Relaxed structures: CoAg4Al3

In CoAg4Al3, one Co atom in 4 was replaced by Fe or Pd. All runs used one cell of 32 atoms, in which the atoms and the lattice relaxed.

CoAg4Al3 (Pmm2), relaxed in PBEsol (VASP):
{"group": "Pmm2", "cell": {"a": 2.958, "b": 7.089, "c": 5.785}, "sites": [["Ag", "1c", 0.5, 0, 0.772], ["Ag", "1d", 0.5, 0.5, 0.7021], ["Ag", "2g", 0, 0.2592, 0.0183], ["Al", "1d", 0.5, 0.5, 0.2452], ["Al", "2g", 0, 0.2095, 0.4864], ["Co", "1c", 0.5, 0, 0.2711]]}

Fe substituting for Co in CoAg4Al3 (Pmm2), 1 in 4, spin-polarized, relaxed in PBEsol (VASP):
{"group": "Fmm2", "cell": {"a": 11.716, "b": 14.398, "c": 11.559}, "sites": [["Ag", "4a", 0, 0, 0.2389], ["Ag", "4a", 0, 0, 0.7415], ["Ag", "8b", 0.25, 0.25, 0.2735], ["Ag", "8c", 0, 0.2488, 0.7735], ["Ag", "8d", 0.2492, 0, 0.7383], ["Ag", "16e", 0.1246, 0.1305, 0.6164], ["Ag", "16e", 0.1255, 0.1291, 0.1159], ["Al", "8b", 0.25, 0.25, 0.0027], ["Al", "8c", 0, 0.2493, 0.0022], ["Al", "16e", 0.1257, 0.1081, 0.3781], ["Al", "16e", 0.1257, 0.1042, 0.8836], ["Co", "4a", 0, 0, 0.9898], ["Co", "8d", 0.2428, 0, 0.4877], ["Fe", "4a", 0, 0, 0.498]]}

Pd substituting for Co in CoAg4Al3 (Pmm2), 1 in 4, relaxed in PBEsol (VASP):
{"group": "Fmm2", "cell": {"a": 11.835, "b": 14.316, "c": 11.579}, "sites": [["Ag", "4a", 0, 0, 0.2391], ["Ag", "4a", 0, 0, 0.7392], ["Ag", "8b", 0.25, 0.25, 0.2742], ["Ag", "8c", 0, 0.2485, 0.275], ["Ag", "8d", 0.2492, 0, 0.7376], ["Ag", "16e", 0.1249, 0.1294, 0.1159], ["Ag", "16e", 0.1265, 0.1328, 0.6187], ["Al", "8b", 0.25, 0.25, 0.0022], ["Al", "8c", 0, 0.2496, 0.0026], ["Al", "16e", 0.1241, 0.1042, 0.8818], ["Al", "16e", 0.1305, 0.1082, 0.379], ["Co", "4a", 0, 0, 0.99], ["Co", "8d", 0.2494, 0, 0.9886], ["Pd", "4a", 0, 0, 0.4899]]}

Pd substituting for Co in CoAg4Al3 (Pmm2), 1 in 4, relaxed in r2SCAN (VASP) (doubtful: it relaxed to a cell whose proportions differ from the given one's by over 8%):
{"group": "Fmm2", "cell": {"a": 11.968, "b": 13.726, "c": 12.138}, "sites": [["Ag", "4a", 0, 0, 0.007], ["Ag", "4a", 0, 0, 0.5087], ["Ag", "8b", 0.25, 0.25, 0.4749], ["Ag", "8c", 0, 0.2472, 0.9736], ["Ag", "8d", 0.2491, 0, 0.5092], ["Ag", "16e", 0.1248, 0.1296, 0.1354], ["Ag", "16e", 0.1267, 0.1348, 0.6319], ["Al", "8b", 0.25, 0.25, 0.2525], ["Al", "8c", 0, 0.249, 0.2522], ["Al", "16e", 0.1241, 0.105, 0.3669], ["Al", "16e", 0.1307, 0.1081, 0.868], ["Co", "4a", 0, 0, 0.2637], ["Co", "8d", 0.2483, 0, 0.2636], ["Pd", "4a", 0, 0, 0.7597]]}
